Relaxed structures: LaYO3

One point defect at a time was put into LaYO3: La vacancy; Y interstitial. The perfect cell has 30 atoms. Its lattice was held, and the atoms relaxed.

LaYO3 (P2/m), relaxed in r2SCAN (VASP):
{"group": "P2/m", "cell": {"a": 6.002, "b": 3.815, "c": 6.566, "beta": 90.66}, "sites": [["La", "2m", 0.2378, 0, 0.3289], ["O", "1a", 0, 0, 0], ["O", "1f", 0, 0.5, 0.5], ["O", "2m", 0.3464, 0, 0.6789], ["O", "2n", 0.3594, 0.5, 0.1569], ["Y", "2n", 0.2599, 0.5, 0.8344]]}

A neutral La vacancy in LaYO3 (P2/m), 30-atom cell, spin-polarized, relaxed in r2SCAN (VASP):
29
Lattice="6.0019 -3.8153 -0.0346 -0.0382 3.8153 6.5661 -6.0019 -7.6305 0.0346" pbc="T T T"
O -0.222 -3.49 0.266
O 0.165 -0.102 0.374
O -0.861 -7.654 0.807
Y -1.426 -9.911 0.918
O 1.876 -5.753 0.942
Y -1.763 -1.871 0.948
Y -1.467 -5.388 1.133
O -3.6 -5.848 1.27
O 2.406 -1.744 1.292
O 3.806 -3.96 2.117
La 1.425 -3.788 2.244
O -2.263 -3.617 2.178
La 1.192 -7.618 2.306
La 1.42 0.012 2.442
O -0.108 -9.672 2.769
O -0.174 -5.554 2.949
O 0.201 -1.987 3.373
La -1.537 -3.981 4.391
La -1.445 0.14 4.368
O 2.036 -4 4.513
O -4.026 -3.779 4.557
O 1.061 0.158 4.942
Y 1.482 -2.04 5.391
O 3.627 -1.854 5.375
O -2.352 -5.8 5.49
O -1.99 -1.87 5.554
Y 1.754 -5.801 5.685
Y 1.51 2.131 5.837
O 0.17 -4.095 6.361

A neutral La vacancy in LaYO3 (P2/m), 30-atom cell, spin-polarized, relaxed in PBEsol (VASP):
29
Lattice="5.9279 -3.7934 -0.0335 -0.0368 3.7934 6.5258 -5.9279 -7.5869 0.0335" pbc="T T T"
O -0.243 -3.518 0.322
O 0.121 -0.137 0.372
O -0.886 -7.608 0.794
Y -1.414 -9.875 0.921
O 1.88 -5.718 0.949
Y -1.693 -1.895 1.01
Y -1.446 -5.327 1.128
O -3.589 -5.793 1.231
O 2.356 -1.766 1.252
O 3.763 -3.931 2.145
La 1.4 -3.768 2.238
O -2.299 -3.623 2.225
La 1.169 -7.578 2.29
La 1.412 0.004 2.384
O -0.121 -9.605 2.743
O -0.163 -5.519 2.949
O 0.134 -1.993 3.328
La -1.523 -3.933 4.388
La -1.384 0.14 4.377
O 2.021 -3.919 4.504
O -3.996 -3.773 4.548
O 1.194 0.157 4.705
Y 1.511 -1.955 5.361
O 3.652 -1.834 5.393
O -2.312 -5.775 5.455
O -1.989 -1.853 5.512
Y 1.715 -5.745 5.626
Y 1.465 2.059 5.757
O 0.163 -4.034 6.33

A neutral Y interstitial in LaYO3 (P2/m), 30-atom cell, spin-polarized, relaxed in r2SCAN (VASP):
{"group": "P-1", "cell": {"a": 7.112, "b": 7.594, "c": 9.708, "alpha": 112.87, "beta": 95.75, "gamma": 106.14}, "sites": [["La", "2i", 0.0648, 0.3145, 0.853], ["La", "2i", 0.2176, 0.6596, 0.4682], ["La", "2i", 0.4153, 0.3205, 0.2159], ["O", "1f", 0.5, 0, 0.5], ["O", "1h", 0.5, 0.5, 0.5], ["O", "2i", 0.0479, 0.8487, 0.4103], ["O", "2i", 0.0501, 0.3095, 0.3785], ["O", "2i", 0.1611, 0.486, 0.1658], ["O", "2i", 0.2041, 0.0001, 0.1994], ["O", "2i", 0.2784, 0.1535, 0.9364], ["O", "2i", 0.2964, 0.6778, 0.9623], ["O", "2i", 0.3604, 0.8292, 0.7312], ["O", "2i", 0.3824, 0.3258, 0.7332], ["Y", "1e", 0.5, 0.5, 0], ["Y", "2i", 0.1276, 0.8212, 0.8608], ["Y", "2i", 0.2205, 0.1727, 0.4852], ["Y", "2i", 0.4574, 0.8713, 0.2195]]}

A neutral Y interstitial in LaYO3 (P2/m), 30-atom cell, spin-polarized, relaxed in PBEsol (VASP):
{"group": "P-1", "cell": {"a": 7.038, "b": 7.548, "c": 9.628, "alpha": 112.95, "beta": 95.39, "gamma": 106.21}, "sites": [["La", "2i", 0.0632, 0.315, 0.8545], ["La", "2i", 0.2207, 0.6611, 0.4667], ["La", "2i", 0.4165, 0.3201, 0.2156], ["O", "1f", 0.5, 0, 0.5], ["O", "1h", 0.5, 0.5, 0.5], ["O", "2i", 0.0474, 0.8482, 0.4097], ["O", "2i", 0.0492, 0.3145, 0.3825], ["O", "2i", 0.1638, 0.4834, 0.1645], ["O", "2i", 0.1997, 0.0017, 0.1951], ["O", "2i", 0.2848, 0.1567, 0.9348], ["O", "2i", 0.2941, 0.6758, 0.96], ["O", "2i", 0.3574, 0.8259, 0.729], ["O", "2i", 0.3805, 0.3274, 0.7334], ["Y", "1e", 0.5, 0.5, 0], ["Y", "2i", 0.1256, 0.8252, 0.8623], ["Y", "2i", 0.2213, 0.1724, 0.4849], ["Y", "2i", 0.4578, 0.8713, 0.2174]]}
